Computed properties of SbVTe4 (P63/mmc)

SbVTe4 was modelled from SbVSe4 (P63/mmc; itself made from TaSe2 by substitution) by replacing Se by Te.

The geometry is from PBE+D3(BJ) (GPAW, 550 eV cutoff) under symmetry constraints.

Computing times, on virtual CPUs of a shared server
Method | k-points | One run
PBE+D3(BJ) (GPAW) | 9×9×1 | 2.2 min on 8 CPUs
One run is the wall time to compute the 12-atom cell from scratch, at fixed geometry with those k-points, plus any analysis of its bands, orbitals and charges, which differs between methods.

A machine-learned potential finds that this structure, once disturbed, distorts and gains at least 38 meV per atom. The density of states is a broadened average over interpolated bands, and can be 20% or more from the value at the Fermi level itself. The spins were started parallel, and another order may lie lower.

Property | PBE+D3(BJ)
Formation energy (eV/atom) | −0.079
Spin moment per atom (μB) | 0.19
Volume per atom (Å³) | 26.84
Density of states within 0.4 eV of E_F (states/eV per atom) | 0.70

It has no band gap in PBE+D3(BJ), and the states at the Fermi level are mainly V d and Te p.

{"space_group": "P63/mmc (No. 194)", "abc_angstrom": [3.728, 3.728, 26.761], "angles": [90, 90, 120], "sites": [["V", "2a", 0, 0, 0], ["Te", "4f", 0.3333, 0.6667, 0.0614], ["Te", "4f", 0.6667, 0.3333, 0.1711], ["Sb", "2b", 0, 0, 0.25]]}